Computed properties of Sr2Zn3CdO6 (C2)

Sr2Zn3CdO6 was derived from BaZn2O3 (Immm) by replacing 25% of the Zn by Cd in an ordered pattern, then replacing Ba by Sr.

Structure relaxed by HSE06 in our DFT code. Also run on that structure: G0W0@PBEsol (VASP). Relaxed separately: r2SCAN (our DFT code).

Computing times, on virtual CPUs of a shared AMD EPYC server
Method | k-points | One run
HSE06 (our DFT code) | 4×4×4 | 86 s on 2 CPUs
r2SCAN (our DFT code) | 5×4×5 | 86 s on 1 CPU
r2SCAN+D3(BJ) (VASP) | 5×4×5 | not given
TASK (GPAW) | 5×4×5 | not given
HISS+SOC (our DFT code) | 3×3×3 | 3.6 min on 4 CPUs
G0W0@PBEsol (VASP) | 2×2×2 | not given
evGW0@r2SCAN (VASP) | 2×2×2 | not given
One run is the wall time to compute the 12-atom cell from scratch, at fixed geometry with those k-points, plus any analysis of its bands, orbitals and charges, which differs between methods. Semilocal runs correct the energies, forces and stresses of HSE06 (our DFT code) and HISS+SOC (our DFT code) for a coarse k-mesh, and a single run's time leaves them out.

The G0W0@PBEsol gap is rough, as its basis and k-mesh aren't fully converged.

Property | Method and value
Band gap (eV) | HSE06 gives 2.46, G0W0@PBEsol gives 2.09, r2SCAN gives 1.43
Formation energy (eV/atom) | HSE06 gives −1.794, r2SCAN gives −1.962
Volume per atom (Å³) | HSE06 gives 13.05, r2SCAN gives 13.00
Harmonic-mean electron mass (m_e) | r2SCAN gives 0.283

In HSE06 the gap is nearly direct. The self-consistent evGW0@r2SCAN in the program VASP gives a band gap of 2.61 eV. The hybrid HISS+SOC in our DFT code disagrees on the band gap, giving 3.38 eV.

At 0 K, HSE06 finds no imaginary vibration at the zone centre, though PBEsol in our DFT code finds it unstable, with imaginary vibration at the zone centre (down to 37i cm⁻¹).

data_Sr2Zn3CdO6
_symmetry_space_group_name_H-M 'C2'
_symmetry_Int_Tables_number 5
_cell_length_a 5.485
_cell_length_b 10.74
_cell_length_c 5.503
_cell_angle_alpha 90
_cell_angle_beta 104.88
_cell_angle_gamma 90
loop_
_atom_site_label
_atom_site_fract_x
_atom_site_fract_y
_atom_site_fract_z
O1 0 0.0135 0.5
O2 0 0.4967 0
O3 0.2459 0.1886 0.2314
O4 0.2385 0.3011 0.7549
Cd1 0 0.8151 0.5
Zn1 0 0.3105 0
Zn2 0 0.684 0
Zn3 0 0.1924 0.5
Sr1 0 0.0044 0
Sr2 0 0.504 0.5